Crystal record: GaAlNP (Pmc21)

The starting structure is that of GaN (P6_3mc), with 1/2 of the Ga replaced by Al and 1/2 of the N replaced by P in one ordered arrangement.

Method
VASP relaxed the cell in PBEsol, with PBE PAW potentials (N, Al, P, Ga_d), a 520 eV cutoff, Gaussian smearing of 0.02 eV. That geometry also served for G0W0@PBEsol (VASP) and r2SCAN (GPAW). A copy was also relaxed with the machine-learned potential SevenNet-l3i5.

Computing times, on virtual CPUs of a shared server
Method | k-points | One run
PBEsol (VASP) | 8×5×5 | not given
r2SCAN (GPAW) | 8×5×5 | 5.8 min on 2 CPUs
HSE06@PBE (GPAW) | 4×3×3 | 76 s on 2 CPUs
G0W0@PBEsol (VASP) | 4×2×2 | not given
SevenNet-l3i5 | n/a | under 1 s on 1 CPU
One run is the wall time to compute the 8-atom cell from scratch, at fixed geometry with those k-points, plus any analysis of its bands, orbitals and charges, which differs between methods.

The G0W0@PBEsol gap is rough, as its k-mesh is coarse. The formation energy's elemental references include orthorhombic P.

Structure
The crystal is orthorhombic (Pmc21). Its primitive cell in extended XYZ format, in Å:
8
Lattice="3.5058 0 0 0 6.0378 0 0 0 5.6862" pbc="T T T"
N 1.753 0.87 4.952
N 1.753 5.168 2.109
Al 1.753 0.78 3.053
Al 1.753 5.258 0.21
P 0 1.984 2.135
P 0 4.054 4.979
Ga 0 1.78 5.497
Ga 0 4.258 2.654

Al has 2 N at 1.90 and 2 P at 2.32 Å; Ga has 2 N at 2.05 and 2 P at 2.33 Å.

Properties
Band gap (eV): PBEsol gives 0.13, G0W0@PBEsol gives 1.10, r2SCAN gives 0.54
Formation energy (eV/atom): PBEsol gives −0.613, SevenNet-l3i5 gives −0.540
Volume per atom (Å³): PBEsol gives 15.05, SevenNet-l3i5 gives 15.21
Bulk modulus (GPa): PBEsol gives 122, SevenNet-l3i5 gives 76
Harmonic-mean electron mass (m_e): r2SCAN gives 0.270
Harmonic-mean hole mass (m_e): r2SCAN gives 0.48
Shear modulus (GPa): PBEsol gives 66, SevenNet-l3i5 gives 34

Local-orbital rev-vdW-DF2 in the program CP2K has no result, as it failed a test of convergence.

Stability
At 0 K, PBEsol finds no imaginary vibration at the zone centre.